Relaxed structures from a DFT study of Rh on Mg's site in MgO (Fm-3m)

They can include metastable forms and reference structures, such as a clean host or a free molecule. Learned potentials proposed many of the starting structures, and made any amorphous part.

A periodic cell (Mg38O39Rh, charge -3), relaxed in HSE06:
78
Lattice="-6.306 4.204 6.306 -6.306 -6.306 4.204 6.306 4.204 6.306" pbc="T T T"
Mg -2.014 -0.004 1.999
O -2.116 -2.127 2.101
O -0.008 -0.136 2.401
Mg -4.267 -4.268 4.198
Mg -2.119 -2.098 4.184
O -4.179 -2.049 4.193
Mg -4.179 0.016 4.194
O -2.121 0.001 4.232
O -4.204 2.081 4.2
Mg -2.108 2.096 4.203
O -0.008 2.109 4.206
Mg 2.092 2.096 4.203
Mg -0.008 -0.01 4.284
Mg -6.314 -4.273 6.243
O -4.186 -4.196 6.327
Mg -4.21 -2.114 6.294
O -2.135 -2.115 6.273
O -6.314 -2.047 6.324
Mg -6.314 0 6.323
O -4.209 -0.006 6.307
Mg -2.114 -0.027 6.318
O -0.008 -0.024 6.313
O -6.314 1.992 6.312
O -2.051 2.042 6.303
O 2.036 2.042 6.302
Mg -4.234 2.114 6.308
Mg -0.008 2.062 6.313
O -3.905 4.06 6.302
O 3.889 4.059 6.302
Mg -2.025 4.18 6.299
Mg 2.01 4.18 6.299
Mg -4.308 4.2 8.306
O -8.381 -2.108 8.378
Mg -6.314 -2.118 8.369
O -4.247 -2.108 8.378
Mg -8.423 -0.018 8.407
O -6.314 -0.008 8.421
Mg -4.205 -0.018 8.407
O -2.137 0.005 8.383
Mg -6.314 2.123 8.378
O -4.206 2.077 8.407
Mg -2.105 2.104 8.406
Mg 2.089 2.104 8.406
O -0.008 2.155 8.369
O -2.081 4.205 8.425
Mg -0.008 4.216 8.407
O 2.065 4.205 8.425
Mg -2.017 -2.114 8.501
Mg -0.008 -0.07 8.465
O -6.314 -2.11 10.484
Rh -0.008 -1.556 10.505
Mg -2.055 -0.063 10.504
O -8.408 0.002 10.498
Mg -6.314 -0.001 10.49
O -4.22 0.002 10.497
O -0.007 0.441 10.507
O -6.314 2.046 10.535
Mg -4.203 2.106 10.49
O -2.143 2.155 10.499
Mg -0.008 2.261 10.503
O -4.201 4.205 10.538
Mg -2.143 4.22 10.501
O -0.008 4.241 10.509
O -2.118 6.285 10.506
Mg -0.008 6.323 10.547
O -6.314 -0.063 12.549
Mg -6.314 2.054 12.533
Mg -8.417 -0.005 12.606
Mg -4.211 -0.005 12.606
O -2.136 0.008 12.633
O -4.186 2.089 12.579
Mg -2.112 2.09 12.6
Mg -4.208 4.176 12.624
O -2.113 4.198 12.613
Mg -2.088 6.318 12.614
O -6.314 1.951 14.412
O -4.185 4.209 14.689
Mg -4.305 2.089 14.807

A periodic cell (Mg38O39Rh, charge -2, net moment 1 μB), relaxed in HSE06:
78
Lattice="-6.306 4.204 6.306 -6.306 -6.306 4.204 6.306 4.204 6.306" pbc="T T T"
Mg -2.084 -0.002 2.017
O -2.111 -2.1 2.085
O -0.002 -0.004 2.299
Rh -6.308 -6.282 4.221
Mg -4.226 -4.284 4.192
O -4.189 -2.093 4.19
Mg -2.11 -2.093 4.184
Mg -4.2 0.007 4.207
O -2.121 0.001 4.208
Mg -0.002 0.001 4.239
O -4.2 2.105 4.2
Mg -2.096 2.092 4.197
O -0.003 2.11 4.205
Mg 2.091 2.092 4.197
Mg -6.308 -4.256 6.249
O -4.2 -4.216 6.29
O -6.308 -2.101 6.291
Mg -4.202 -2.116 6.282
O -2.121 -2.111 6.286
Mg -6.309 -0.039 6.303
O -4.191 -0.014 6.302
Mg -2.11 -0.017 6.308
O -0.002 -0.011 6.297
O -6.308 1.912 6.298
O -2.058 2.056 6.304
Mg -0.002 2.061 6.309
O 2.054 2.056 6.304
Mg -4.223 2.168 6.299
O -3.84 4.19 6.288
O 3.835 4.19 6.287
Mg -4.226 4.202 8.323
O -8.364 -2.113 8.357
Mg -6.308 -2.116 8.36
O -4.253 -2.113 8.356
Mg -0.002 -0.052 8.447
Mg -8.402 -0.007 8.394
O -6.308 -0.012 8.41
Mg -4.214 -0.007 8.394
O -2.111 -0.01 8.407
Mg -6.309 2.148 8.353
O -4.2 2.104 8.392
Mg -2.097 2.101 8.404
O -0.003 2.11 8.387
Mg 2.091 2.101 8.404
O -2.061 4.207 8.437
Mg -0.002 4.212 8.436
O 2.057 4.207 8.437
Mg -2.088 -2.11 8.469
Mg -8.283 -2.107 10.5
O -6.309 -2.105 10.5
Mg -4.335 -2.107 10.5
Mg -2.085 -0.08 10.498
O -8.368 0.035 10.494
Mg -6.308 0.034 10.49
O -4.249 0.035 10.494
O -0.002 0.201 10.497
O -6.308 2.102 10.507
Mg -4.2 2.111 10.491
O -2.121 2.111 10.496
Mg -0.002 2.142 10.495
O -4.189 4.205 10.515
Mg -2.111 4.211 10.513
O -0.002 4.199 10.507
O -2.111 6.309 10.506
Mg -0.003 6.351 10.55
Mg -8.403 0.001 12.6
O -6.309 -0.016 12.594
Mg -4.213 0.001 12.6
O -2.111 -0.012 12.596
Mg -6.308 2.092 12.567
O -4.19 2.093 12.592
Mg -2.109 2.088 12.588
Mg -4.201 4.187 12.614
O -2.12 4.19 12.608
Mg -2.087 6.372 12.605
O -6.308 2.095 14.516
O -4.199 4.194 14.713
Mg -4.223 2.094 14.775

A periodic cell (Mg38O39Rh, charge +3, net moment 2 μB), relaxed in DD-RSH-CAM:
78
Lattice="-6.306 4.204 6.306 -6.306 -6.306 4.204 6.306 4.204 6.306" pbc="T T T"
O 0.001 0 1.959
O -2.086 -2.09 2.08
Mg -2.149 0 2.142
Mg -4.13 -4.161 4.197
O -4.225 -2.113 4.2
Mg -2.104 -2.096 4.195
Mg -4.198 0.01 4.205
O -2.088 -0.001 4.197
O -4.218 2.115 4.219
Mg -2.099 2.1 4.202
O 0.001 2.078 4.198
Mg 2.101 2.1 4.202
Mg 0.001 0.006 4.282
O -4.218 -4.221 6.283
O -6.305 -2.136 6.275
Mg -4.198 -2.116 6.296
O -2.088 -2.104 6.304
Mg -6.305 -0.107 6.312
O -4.226 0.007 6.301
Mg -2.105 -0.01 6.306
O 0.001 -0.021 6.322
Mg -4.129 2.056 6.304
O -2.1 2.113 6.307
Mg 0.001 2.101 6.303
O 2.102 2.113 6.307
O -6.305 2.326 6.303
Mg -6.305 -4.169 6.37
Mg 0.001 0.04 8.34
O -8.409 -2.108 8.415
Mg -6.305 -2.109 8.408
O -4.202 -2.108 8.415
Mg -2.15 -2.105 8.359
Mg -8.402 -0.004 8.4
O -6.305 0.009 8.374
Mg -4.207 -0.004 8.4
O -2.085 -0.015 8.421
O -4.218 2.114 8.386
Mg -2.097 2.102 8.407
O 0.001 2.089 8.433
Mg 2.099 2.102 8.407
Mg -4.155 4.204 8.448
O -2.103 4.206 8.392
Mg 0.001 4.207 8.399
O 2.105 4.206 8.392
Mg -6.305 2.058 8.467
Mg 0.001 6.268 10.437
O -10.645 -2.104 10.505
Mg -8.321 -2.104 10.506
O -6.304 -2.104 10.506
Mg -4.288 -2.104 10.506
O -1.964 -2.104 10.506
O 0.001 -0.228 10.504
O -8.406 -0.015 10.5
Mg -6.305 -0.003 10.504
O -4.204 -0.015 10.5
Mg -2.175 0.043 10.503
O -6.305 2.12 10.486
Mg -4.199 2.108 10.501
O -2.078 2.091 10.506
Mg 0.001 2.205 10.495
O -4.216 4.203 10.503
Mg -2.106 4.214 10.511
O 0.001 4.234 10.532
O -2.086 6.319 10.525
Mg -6.305 2.092 12.525
Mg -8.405 -0.002 12.605
O -6.305 0.02 12.609
Mg -4.204 -0.002 12.605
O -2.086 -0.016 12.588
O -4.216 2.099 12.61
Mg -2.106 2.089 12.602
Mg -4.2 4.194 12.612
O -2.079 4.211 12.607
Mg -2.175 6.26 12.61
Mg -4.155 2.099 14.665
O -4.218 4.189 14.727
O -6.305 2.098 14.848
Rh -6.304 2.1 16.812

A periodic cell (Mg38O39Rh, charge +2, net moment 1 μB), relaxed in DD-RSH-CAM:
78
Lattice="-6.306 4.204 6.306 -6.306 -6.306 4.204 6.306 4.204 6.306" pbc="T T T"
O 0.002 0 1.963
O -2.091 -2.095 2.089
Mg -2.142 -0.001 2.121
Mg -4.162 -4.183 4.199
O -4.217 -2.11 4.201
Mg -2.105 -2.1 4.194
Mg -4.198 0.004 4.203
O -2.086 -0.003 4.193
O -4.212 2.109 4.208
Mg -2.101 2.099 4.2
O 0.001 2.079 4.194
Mg 2.103 2.098 4.2
Mg 0.001 0.003 4.261
Mg -6.305 -4.17 6.34
O -4.213 -4.215 6.293
O -6.305 -2.12 6.283
Mg -4.198 -2.11 6.298
O -2.086 -2.103 6.308
Mg -6.305 -0.064 6.307
O -4.217 0.004 6.3
Mg -2.105 -0.005 6.307
O 0.001 -0.02 6.318
Mg -4.162 2.077 6.302
O -2.099 2.107 6.304
Mg 0.001 2.102 6.304
O 2.101 2.107 6.304
O -6.304 2.234 6.303
O -4.278 4.202 6.302
Mg -2.05 4.202 6.302
O 4.275 4.202 6.302
O -8.405 -2.106 8.411
Mg -6.305 -2.107 8.405
O -4.205 -2.106 8.411
Mg -2.141 -2.105 8.381
Mg -8.406 -0.002 8.402
O -6.305 0.004 8.383
Mg -4.203 -0.002 8.402
O -2.091 -0.011 8.412
Mg 0.001 0.036 8.367
Mg -6.305 2.062 8.44
O -4.212 2.109 8.395
Mg -2.101 2.1 8.405
O 0.001 2.094 8.424
Mg 2.103 2.1 8.405
Mg -4.162 4.203 8.427
O -2.099 4.204 8.397
Mg 0.001 4.205 8.402
O 2.101 4.204 8.397
O -6.306 -2.104 10.506
Mg -4.257 -2.104 10.506
Rh -0.006 -2.103 10.503
O 0.002 -0.135 10.504
O -8.405 -0.009 10.503
Mg -6.305 -0.004 10.503
O -4.205 -0.009 10.503
Mg -2.142 0.021 10.505
O -6.305 2.118 10.489
Mg -4.198 2.104 10.5
O -2.086 2.094 10.507
Mg 0.001 2.162 10.5
O -4.217 4.201 10.5
Mg -2.105 4.208 10.509
O 0.001 4.219 10.524
O -2.091 6.313 10.514
Mg 0.001 6.268 10.468
Mg -6.305 2.095 12.545
Mg -8.407 0 12.608
O -6.305 0.019 12.613
Mg -4.203 0 12.608
O -2.091 -0.011 12.599
O -4.217 2.101 12.614
Mg -2.105 2.094 12.604
Mg -4.198 4.199 12.614
O -2.086 4.208 12.607
Mg -2.141 6.281 12.608
Mg -4.162 2.099 14.687
O -4.212 4.193 14.718
O -6.304 2.098 14.842

A periodic cell (Mg38O39Rh, charge +1), relaxed in DD-RSH-CAM:
78
Lattice="-6.306 4.204 6.306 -6.306 -6.306 4.204 6.306 4.204 6.306" pbc="T T T"
O -2.096 -2.098 2.092
Mg -2.117 -0.001 2.113
O 0.001 0 2.052
Mg -4.186 -4.191 4.199
O -4.21 -2.106 4.2
Mg -2.103 -2.103 4.197
Mg -4.201 0.001 4.201
O -2.094 -0.002 4.198
Mg 0.001 0.001 4.227
O -4.208 2.105 4.205
Mg -2.101 2.1 4.2
O 0.001 2.092 4.197
Mg 2.103 2.1 4.2
Mg -6.305 -4.191 6.316
O -4.208 -4.211 6.296
O -6.305 -2.11 6.293
Mg -4.201 -2.107 6.3
O -2.093 -2.104 6.304
Mg -6.305 -0.029 6.305
O -4.21 0 6.302
Mg -2.103 -0.003 6.304
O 0.001 -0.01 6.308
O -6.305 2.146 6.303
Mg -4.187 2.085 6.302
O -2.103 2.106 6.303
Mg 0.001 2.099 6.303
O 2.105 2.106 6.303
O -4.247 4.202 6.302
O 0.001 4.202 6.302
Mg 2.072 4.202 6.302
O 4.249 4.202 6.302
O -8.409 -2.105 8.41
Mg -6.305 -2.106 8.402
O -4.201 -2.105 8.41
Mg -2.117 -2.105 8.389
Mg -8.407 -0.002 8.404
O -6.305 0 8.395
Mg -4.203 -0.002 8.404
O -2.096 -0.007 8.409
Mg 0.001 0.012 8.389
Mg -6.305 2.086 8.419
O -4.208 2.106 8.398
Mg -2.101 2.1 8.403
O 0.001 2.098 8.412
Mg 2.103 2.1 8.403
Mg -4.186 4.203 8.419
O -2.103 4.203 8.398
Mg 0.001 4.204 8.405
O 2.105 4.203 8.398
Mg -8.376 -2.104 10.506
O -8.409 -0.008 10.504
Mg -6.305 -0.001 10.504
O -4.201 -0.008 10.505
Mg -2.117 0.013 10.505
O 0.001 -0.047 10.505
O -6.305 2.108 10.498
Mg -4.201 2.101 10.503
O -2.094 2.098 10.506
Mg 0.001 2.129 10.502
O -4.21 4.202 10.504
Mg -2.103 4.205 10.507
O 0.001 4.209 10.514
O -2.096 6.309 10.511
Mg 0.001 6.289 10.492
Mg -8.407 -0.002 12.608
O -6.305 0.006 12.61
Mg -4.203 -0.002 12.608
O -2.096 -0.007 12.602
Mg -6.305 2.097 12.578
O -4.21 2.1 12.61
Mg -2.103 2.097 12.606
Mg -4.201 4.201 12.61
O -2.094 4.204 12.608
Mg -2.117 6.289 12.608
Mg -4.187 2.1 14.694
O -4.207 4.197 14.715
O -6.305 2.098 14.753
Rh -6.305 2.101 16.809

A periodic cell (Mg38O39Rh, net moment 1 μB), relaxed in DD-RSH-CAM:
78
Lattice="-6.306 4.204 6.306 -6.306 -6.306 4.204 6.306 4.204 6.306" pbc="T T T"
O -2.093 -2.1 2.087
Mg -2.1 0.004 2.094
O 0.002 0.002 2.108
Mg -4.219 -4.178 4.194
O -4.18 -2.081 4.191
Mg -2.095 -2.099 4.192
Mg -4.194 -0.001 4.196
O -2.092 0.005 4.192
Mg 0.002 0.004 4.207
O -4.205 2.101 4.199
Mg -2.098 2.103 4.198
O 0.002 2.105 4.196
Mg 2.102 2.103 4.199
Mg -6.304 -4.18 6.281
O -4.205 -4.201 6.293
O -6.304 -2.092 6.314
Mg -4.194 -2.099 6.296
O -2.092 -2.106 6.301
Mg -6.304 -0.049 6.306
O -4.181 -0.019 6.301
Mg -2.095 -0.001 6.3
O 0.002 0.001 6.303
O -6.304 1.924 6.296
Mg -4.218 2.078 6.298
O -2.104 2.102 6.298
Mg 0.002 2.104 6.299
O 2.108 2.102 6.298
O -8.413 -2.108 8.404
Mg -6.304 -2.105 8.405
O -4.195 -2.107 8.403
Mg -2.1 -2.104 8.398
Mg -8.407 -0.007 8.402
O -6.303 -0.021 8.418
Mg -4.199 -0.007 8.402
O -2.093 0 8.405
Mg 0.003 0.026 8.419
Mg -6.304 2.078 8.38
O -4.209 2.103 8.393
Mg -2.102 2.111 8.396
O 0.002 2.124 8.38
Mg 2.106 2.111 8.396
Mg -4.202 4.208 8.4
O -2.107 4.211 8.395
Mg 0.002 4.209 8.393
O 2.111 4.211 8.395
O -10.496 -2.101 10.501
Mg -8.398 -2.101 10.501
O -6.303 -2.101 10.501
Mg -4.209 -2.101 10.501
O -2.11 -2.101 10.501
O -8.411 0.001 10.5
Mg -6.305 -0.001 10.499
O -4.199 0.001 10.5
Mg -2.084 0.025 10.5
O 0.002 0.179 10.502
O -6.304 2.102 10.495
Mg -4.206 2.105 10.498
O -2.121 2.123 10.497
Mg 0.002 2.152 10.492
O -4.209 4.21 10.498
Mg -2.108 4.203 10.502
O 0.002 4.195 10.484
O -2.097 6.304 10.505
Mg 0.002 6.283 10.517
Mg -8.403 0.001 12.6
O -6.303 -0.001 12.603
Mg -4.203 0 12.6
O -2.096 0.003 12.599
Mg -6.304 2.099 12.591
O -4.209 2.098 12.606
Mg -2.108 2.105 12.602
Mg -4.207 4.203 12.606
O -2.121 4.185 12.607
Mg -2.084 6.282 12.604
O -6.304 2.102 14.69
Mg -4.202 2.1 14.704
O -4.208 4.204 14.711
Rh -6.304 2.103 16.807

A periodic cell (Mg38O39Rh, charge -1, net moment 2 μB), relaxed in DD-RSH-CAM:
78
Lattice="-6.306 4.204 6.306 -6.306 -6.306 4.204 6.306 4.204 6.306" pbc="T T T"
O -2.1 -2.1 2.094
Mg -2.089 0.001 2.083
O 0.001 0 2.274
Mg -4.216 -4.221 4.197
O -4.187 -2.09 4.193
Mg -2.103 -2.098 4.196
Mg -4.2 0.002 4.206
O -2.117 0.004 4.213
Mg 0.001 0.006 4.236
O -4.204 2.104 4.204
Mg -2.096 2.099 4.205
O 0.001 2.118 4.213
Mg 2.099 2.099 4.205
Mg -6.305 -4.222 6.284
O -4.204 -4.21 6.297
O -6.305 -2.096 6.309
Mg -4.2 -2.108 6.295
O -2.116 -2.11 6.288
Mg -6.305 -0.038 6.31
O -4.188 -0.015 6.308
Mg -2.104 -0.008 6.305
O 0.001 0.006 6.293
O -6.305 1.924 6.303
Mg -4.215 2.115 6.305
O -2.085 2.083 6.307
Mg 0.001 2.092 6.307
O 2.087 2.083 6.307
O -8.391 -2.11 8.387
Mg -6.305 -2.109 8.395
O -4.219 -2.11 8.387
Mg -2.089 -2.107 8.419
Mg -8.402 -0.007 8.403
O -6.305 -0.016 8.421
Mg -4.207 -0.007 8.403
O -2.1 -0.006 8.407
Mg 0.001 -0.02 8.42
Mg -6.305 2.118 8.387
O -4.204 2.104 8.4
Mg -2.097 2.106 8.404
O 0.001 2.114 8.386
Mg 2.098 2.106 8.404
Mg -4.215 4.205 8.388
O -2.085 4.208 8.42
Mg 0.001 4.208 8.412
O 2.087 4.208 8.42
O -10.331 -2.104 10.505
Mg -8.368 -2.104 10.506
O -6.305 -2.104 10.506
Mg -4.242 -2.104 10.506
O -2.279 -2.104 10.506
O -8.392 0.015 10.5
Mg -6.305 0.007 10.5
O -4.219 0.015 10.5
Mg -2.089 -0.017 10.502
O 0.001 0.174 10.504
O -6.304 2.092 10.514
Mg -4.2 2.107 10.502
O -2.116 2.114 10.499
Mg 0.001 2.136 10.497
O -4.188 4.208 10.519
Mg -2.104 4.206 10.512
O 0.001 4.194 10.498
O -2.1 6.308 10.51
Mg 0.001 6.321 10.523
Mg -8.402 -0.001 12.602
O -6.305 -0.019 12.594
Mg -4.207 -0.001 12.602
O -2.1 -0.006 12.603
Mg -6.305 2.092 12.571
O -4.188 2.094 12.594
Mg -2.104 2.096 12.601
Mg -4.2 4.196 12.611
O -2.116 4.189 12.614
Mg -2.089 6.319 12.611
O -6.305 2.098 14.533
Mg -4.215 2.097 14.725
O -4.203 4.198 14.713
Rh -6.305 2.1 16.812

A periodic cell (Mg38O39Rh, charge -2, net moment 1 μB), relaxed in DD-RSH-CAM:
78
Lattice="-6.306 4.204 6.306 -6.306 -6.306 4.204 6.306 4.204 6.306" pbc="T T T"
Mg -2.085 -0.001 2.021
O -2.112 -2.097 2.083
O -0.002 -0.004 2.309
Rh -6.309 -6.286 4.219
Mg -4.225 -4.28 4.19
O -4.186 -2.089 4.189
Mg -2.11 -2.092 4.185
Mg -4.199 0.007 4.208
O -2.124 0.002 4.212
Mg -0.002 0 4.238
O -4.2 2.106 4.203
Mg -2.094 2.091 4.198
O -0.003 2.111 4.207
Mg 2.088 2.091 4.198
Mg -6.308 -4.257 6.247
O -4.2 -4.218 6.287
O -6.308 -2.098 6.293
Mg -4.202 -2.116 6.282
O -2.124 -2.112 6.283
Mg -6.309 -0.038 6.303
O -4.188 -0.017 6.303
Mg -2.11 -0.017 6.308
O -0.002 -0.008 6.293
O -6.308 1.899 6.298
O -2.056 2.055 6.306
Mg -0.002 2.06 6.31
O 2.052 2.055 6.306
Mg -4.222 2.165 6.3
O -3.846 4.191 6.289
O 3.841 4.191 6.288
Mg -4.225 4.203 8.327
O -8.362 -2.115 8.356
Mg -6.308 -2.117 8.359
O -4.255 -2.115 8.355
Mg -0.002 -0.054 8.448
Mg -8.399 -0.008 8.393
O -6.308 -0.013 8.412
Mg -4.217 -0.007 8.393
O -2.111 -0.013 8.409
Mg -6.309 2.149 8.352
O -4.2 2.107 8.39
Mg -2.094 2.102 8.405
O -0.003 2.111 8.386
Mg 2.089 2.102 8.406
O -2.059 4.21 8.439
Mg -0.002 4.213 8.437
O 2.054 4.209 8.438
Mg -2.088 -2.111 8.466
Mg -8.29 -2.107 10.5
O -6.309 -2.105 10.501
Mg -4.328 -2.107 10.5
Mg -2.085 -0.076 10.497
O -8.365 0.036 10.492
Mg -6.308 0.035 10.489
O -4.252 0.036 10.492
O -0.002 0.212 10.497
O -6.308 2.1 10.51
Mg -4.2 2.112 10.491
O -2.124 2.115 10.495
Mg -0.002 2.14 10.496
O -4.187 4.206 10.518
Mg -2.111 4.211 10.514
O -0.002 4.195 10.505
O -2.112 6.311 10.508
Mg -0.003 6.351 10.552
Mg -8.401 0.002 12.599
O -6.308 -0.017 12.592
Mg -4.216 0.002 12.599
O -2.11 -0.015 12.593
Mg -6.308 2.092 12.567
O -4.187 2.092 12.589
Mg -2.109 2.088 12.588
Mg -4.2 4.186 12.614
O -2.123 4.187 12.609
Mg -2.088 6.37 12.605
O -6.308 2.094 14.504
O -4.199 4.191 14.715
Mg -4.222 2.093 14.772

A periodic cell (Mg38O39Rh, charge -3), relaxed in DD-RSH-CAM:
78
Lattice="-6.306 4.204 6.306 -6.306 -6.306 4.204 6.306 4.204 6.306" pbc="T T T"
Mg -2.013 -0.007 1.997
O -2.117 -2.128 2.102
O -0.008 -0.141 2.403
Mg -4.268 -4.263 4.197
Mg -2.12 -2.098 4.186
O -4.175 -2.041 4.193
Mg -4.176 0.017 4.195
O -2.122 0.001 4.236
O -4.203 2.08 4.201
Mg -2.105 2.094 4.203
O -0.008 2.108 4.206
Mg 2.09 2.093 4.203
Mg -0.008 -0.012 4.278
Mg -6.314 -4.269 6.24
O -4.188 -4.199 6.324
Mg -4.209 -2.113 6.294
O -2.137 -2.117 6.269
O -6.314 -2.04 6.327
Mg -6.314 0 6.325
O -4.206 -0.006 6.309
Mg -2.113 -0.028 6.318
O -0.008 -0.024 6.306
O -6.314 1.977 6.314
O -2.046 2.04 6.304
O 2.031 2.039 6.303
Mg -4.232 2.114 6.309
Mg -0.008 2.061 6.313
O -3.9 4.056 6.301
O 3.884 4.055 6.302
Mg -2.027 4.179 6.299
Mg 2.012 4.179 6.299
Mg -4.309 4.197 8.303
O -8.375 -2.11 8.377
Mg -6.314 -2.118 8.368
O -4.252 -2.11 8.377
Mg -8.423 -0.02 8.407
O -6.314 -0.01 8.424
Mg -4.204 -0.019 8.407
O -2.135 0.002 8.384
Mg -6.314 2.121 8.381
O -4.205 2.076 8.408
Mg -2.103 2.106 8.406
Mg 2.087 2.106 8.406
O -0.008 2.163 8.366
O -2.076 4.206 8.427
Mg -0.008 4.219 8.406
O 2.06 4.207 8.426
Mg -2.016 -2.12 8.502
Mg -0.008 -0.066 8.464
O -6.314 -2.109 10.483
Rh -0.009 -1.525 10.504
Mg -2.054 -0.058 10.503
O -8.407 0.003 10.496
Mg -6.314 0 10.491
O -4.221 0.003 10.495
O -0.007 0.461 10.507
O -6.314 2.043 10.542
Mg -4.202 2.106 10.492
O -2.146 2.163 10.499
Mg -0.008 2.266 10.504
O -4.2 4.205 10.542
Mg -2.145 4.221 10.501
O -0.008 4.238 10.508
O -2.119 6.284 10.507
Mg -0.008 6.32 10.546
O -6.314 -0.065 12.545
Mg -6.314 2.051 12.538
Mg -8.418 -0.006 12.604
Mg -4.21 -0.006 12.604
O -2.134 0.005 12.63
O -4.184 2.087 12.575
Mg -2.113 2.091 12.6
Mg -4.209 4.176 12.624
O -2.116 4.197 12.615
Mg -2.09 6.318 12.615
O -6.314 1.945 14.409
O -4.186 4.206 14.69
Mg -4.306 2.084 14.808

A periodic cell (Mg38O39Rh, charge +3, atomic moments summing to 1.9 μB), relaxed in r2SCAN:
78
Lattice="-6.306 4.204 6.306 -6.306 -6.306 4.204 6.306 4.204 6.306" pbc="T T T"
O 0 0.003 2.005
O -2.083 -2.091 2.08
Mg -2.147 -0.002 2.141
Mg -4.139 -4.16 4.196
O -4.22 -2.109 4.199
Mg -2.102 -2.098 4.199
Mg -4.2 0.003 4.202
O -2.091 0 4.198
O -4.218 2.116 4.22
Mg -2.097 2.1 4.205
O 0.001 2.079 4.198
Mg 2.099 2.1 4.205
Mg 0.001 0.003 4.266
O -4.218 -4.222 6.282
O -6.305 -2.13 6.279
Mg -4.2 -2.109 6.299
O -2.091 -2.106 6.303
Mg -6.305 -0.081 6.308
O -4.22 0.004 6.302
Mg -2.103 -0.007 6.303
O 0.001 -0.018 6.321
Mg -4.14 2.054 6.306
O -2.101 2.112 6.307
Mg 0.001 2.103 6.304
O 2.103 2.111 6.308
O -6.307 2.247 6.297
O 4.295 4.201 6.302
Mg -6.305 -4.166 6.362
Mg 0.001 0.043 8.349
O -8.409 -2.109 8.412
Mg -6.305 -2.108 8.407
O -4.202 -2.109 8.412
Mg -2.147 -2.102 8.36
Mg -8.402 -0.007 8.402
O -6.304 0.005 8.379
Mg -4.207 -0.006 8.402
O -2.083 -0.014 8.422
O -4.22 2.113 8.386
Mg -2.097 2.105 8.405
O 0.001 2.093 8.428
Mg 2.098 2.105 8.405
Mg -4.158 4.201 8.446
O -2.103 4.207 8.395
Mg 0.001 4.207 8.4
O 2.104 4.207 8.395
Mg -6.304 2.056 8.458
Mg 0.001 6.264 10.445
O -10.598 -2.103 10.505
Mg -8.338 -2.104 10.506
O -6.305 -2.104 10.506
Mg -4.271 -2.104 10.506
O 0.003 -0.149 10.51
O -8.407 -0.013 10.5
Mg -6.305 -0.004 10.503
O -4.203 -0.013 10.5
Mg -2.164 0.044 10.502
O -6.305 2.117 10.487
Mg -4.201 2.105 10.504
O -2.083 2.094 10.505
Mg 0.001 2.18 10.499
O -4.213 4.204 10.504
Mg -2.104 4.207 10.508
O 0.001 4.229 10.528
O -2.086 6.321 10.525
Mg -6.305 2.095 12.541
Mg -8.402 -0.002 12.602
O -6.305 0.019 12.609
Mg -4.207 -0.002 12.602
O -2.086 -0.018 12.587
O -4.213 2.098 12.609
Mg -2.104 2.095 12.605
Mg -4.202 4.197 12.609
O -2.084 4.208 12.608
Mg -2.165 6.258 12.611
Mg -4.158 2.101 14.666
O -4.22 4.19 14.727
O -6.305 2.095 14.802
Rh -6.304 2.1 16.811

A periodic cell (Mg38O39Rh, atomic moments summing to 1 μB), relaxed in r2SCAN:
78
Lattice="-6.306 4.204 6.306 -6.306 -6.306 4.204 6.306 4.204 6.306" pbc="T T T"
O -2.102 -2.095 2.087
Mg -2.125 0.001 2.076
O 0.001 0.001 2.126
Mg -4.18 -4.221 4.196
O -4.203 -2.104 4.193
Mg -2.102 -2.093 4.193
Mg -4.204 0.005 4.202
O -2.103 0.003 4.191
Mg 0.001 0.002 4.211
O -4.203 2.111 4.201
Mg -2.094 2.1 4.196
O 0.001 2.098 4.193
Mg 2.097 2.1 4.195
Mg -6.303 -4.203 6.298
O -4.202 -4.209 6.291
O -6.304 -2.105 6.287
Mg -4.202 -2.103 6.291
O -2.102 -2.1 6.301
Mg -6.304 -0.014 6.299
O -4.203 0.006 6.297
Mg -2.102 -0.003 6.3
O 0.001 -0.008 6.302
O -6.305 2.073 6.297
Mg -4.18 2.123 6.297
O -2.077 2.086 6.3
Mg 0.001 2.089 6.302
O 2.079 2.085 6.301
O -8.38 -2.103 8.382
Mg -6.303 -2.104 8.385
O -4.227 -2.102 8.381
Mg -2.127 -2.099 8.419
Mg -8.4 0.003 8.397
O -6.304 0.004 8.393
Mg -4.208 0.003 8.397
O -2.102 -0.004 8.407
Mg 0 0.001 8.4
Mg -6.304 2.104 8.399
O -4.203 2.109 8.392
Mg -2.097 2.103 8.404
O 0 2.101 8.407
Mg 2.097 2.103 8.402
Mg -4.179 4.206 8.381
O -2.078 4.208 8.419
Mg -0.001 4.208 8.415
O 2.076 4.208 8.418
O -10.321 -2.1 10.501
Mg -8.349 -2.1 10.501
O -6.305 -2.1 10.502
Mg -4.262 -2.101 10.503
O -2.289 -2.1 10.503
Rh 0.001 -2.1 10.501
O -8.383 0.021 10.499
Mg -6.305 0.017 10.499
O -4.227 0.02 10.501
Mg -2.125 -0.017 10.503
O 0 0.034 10.502
O -6.305 2.114 10.498
Mg -4.203 2.109 10.5
O -2.103 2.1 10.502
Mg 0 2.12 10.503
O -4.202 4.207 10.5
Mg -2.102 4.208 10.509
O 0 4.212 10.513
O -2.102 6.315 10.508
Mg -0.001 6.31 10.502
Mg -8.403 0.005 12.605
O -6.306 0.008 12.606
Mg -4.208 0.006 12.606
O -2.102 -0.005 12.599
Mg -6.306 2.104 12.588
O -4.2 2.103 12.608
Mg -2.1 2.101 12.599
Mg -4.202 4.2 12.608
O -2.101 4.209 12.605
Mg -2.125 6.327 12.604
O -6.306 2.104 14.672
Mg -4.179 2.105 14.724
O -4.202 4.201 14.713
